Relaxed structures: Zn3GeO4

In Zn3GeO4, every Ge atom was replaced by Mg or Cd. Each began in the structure of Zn3GeO4, and the atoms and the lattice relaxed within its symmetry.

Zn3MgO4 (Cm), unstable to distortion according to a learned potential, relaxed in rev-vdW-DF2 (VASP):
{"group": "Cm", "cell": {"a": 5.758, "b": 5.6, "c": 6.041, "beta": 91.13}, "sites": [["Mg", "2a", 0.3748, 0, 0.749], ["O", "4b", 0.1248, 0.25, 0.75], ["O", "4b", 0.3752, 0.2475, 0.2501], ["Zn", "2a", 0.1218, 0, 0.2095], ["Zn", "2a", 0.1287, 0.5, 0.2903], ["Zn", "2a", 0.3748, 0.5, 0.7509]]}

Zn3CdO4 (Cm), held on the lattice of Zn3GeO4, relaxed in rev-vdW-DF2 (VASP):
{"group": "Cm", "cell": {"a": 5.614, "b": 5.474, "c": 6.988, "beta": 102.68}, "sites": [["Cd", "2a", 0.4486, 0, 0.3419], ["O", "4b", 0.1554, 0.2453, 0.1902], ["O", "4b", 0.3333, 0.2527, 0.7679], ["Zn", "2a", 0.0738, 0.5, 0.7406], ["Zn", "2a", 0.1149, 0, 0.8538], ["Zn", "2a", 0.3852, 0.5, 0.1474]]}
